Sr2Cr2SiO7 (P21)

The starting structure is that of Sr2Al2SiO7 (P21), with Al replaced by Cr.

VASP relaxed the atoms and the lattice in PBE+U, with PBE PAW potentials (O, Si, Cr_pv, Sr_sv), a 520 eV cutoff, Gaussian smearing of 0.05 eV, U = 3.7 eV on Cr d and 4×3×3 k-points along the computed cell's own vectors. r2SCAN was run once at that geometry, with no U, from the same starting spins. Its potential for Cr has the 3p shell in the core. The spins are collinear and spin–orbit coupling is left out, so no moment has an orbital part. An atom's moment is the part within a sphere round it, so the atoms' moments needn't add up to the cell's. In a test, such moments on V to Ni lay typically 0.2 to 0.4 μB from measured ordered moments. In a test, a search of spin orders like the one below ended with antiparallel spins for three in four known antiferromagnets, and with parallel ones for seven in eight ferromagnets.

Computing times, on virtual CPUs of a shared Intel Xeon server
Method | k-points | Work | Runs | Total CPU time
PBE+U (VASP) | 4×3×3 | 1 cell of 24 atoms, relaxed | 7 | 2.3 h
r2SCAN (VASP) | 4×3×3 | 1 cell of 24 atoms, fixed geometry | 1 | 54 min
A total includes any relaxation, mostly from another method's geometry, and further runs for band edges, spin states, other properties or references, whose cells and meshes can differ.

The atoms moved far, or the cell changed much in shape, as it relaxed. So its bonds may not be those of the starting structure. The PBE+U formation energy is against the pure elements, each relaxed by the same method but with no U on Cr. It includes the fitted corrections of Wang et al. (2021) that the Materials Project uses: −0.687 eV for each O and −1.999 eV for each Cr. In a test on known compounds, such values lay typically 0.05 eV per atom from measured enthalpies, and over 0.18 in one case of ten. It doesn't show whether the crystal is stable against other compounds.

The crystal is monoclinic, P21 (No. 4), with a = 5.600 Å, b = 7.543 Å, c = 7.827 Å, β = 90.7°. These and the sites are of the conventional cell, and the computed one has 24 atoms.

Element | Site | Position | Spin moment in PBE+U (μB) | Spin moment in r2SCAN (μB)
O | 2a | 0.1494, 0.9633, 0.2364 | 0.01 | 0.00
O | 2a | 0.2849, 0.3010, 0.8444 | −0.01 | 0.00
O | 2a | 0.7570, 0.1300, 0.3958 | 0.00 | 0.00
O | 2a | 0.7028, 0.4349, 0.1142 | 0.00 | 0.01
O | 2a | 0.2133, 0.1201, 0.5207 | 0.01 | 0.02
O | 2a | 0.1224, 0.3198, 0.2438 | 0.00 | 0.00
O | 2a | 0.1083, 0.6225, 0.0504 | 0.01 | 0.00
Si | 2a | 0.0390, 0.1348, 0.3452 | 0.00 | 0.00
Cr | 2a | 0.1059, 0.0946, 0.7593 | 2.87 | 2.76
Cr | 2a | 0.0013, 0.8742, 0.0132 | −2.89 | −2.81
Sr | 2a | 0.5046, 0.1436, 0.0845 | 0.00 | 0.00
Sr | 2a | 0.5068, 0.3613, 0.5589 | 0.00 | 0.00

Net spin moment of the 24-atom cell: PBE+U gives 0.00 μB, r2SCAN gives 0.00 μB
Formation energy: PBE+U gives −2.871 eV/atom
Volume: PBE+U gives 13.77 Å³ per atom

In PBE+U the state given has antiparallel spins that cancel, and a gap at the computed k-points. Its spins started with sizes of 4 μB on Cr. The crystal was first relaxed from a start with parallel spins, and two other patterns of signs were then tried at that geometry. The lower lay 24 meV per atom of Cr below the first state, so it was relaxed in its turn and is the one given. The first had parallel spins, with a net moment of 12.00 μB for this cell. An order that wasn't tried may lie lower. The relaxation kept the symmetry of the atoms and their starting spins. Any distortions of under 0.02 Å were then averaged out.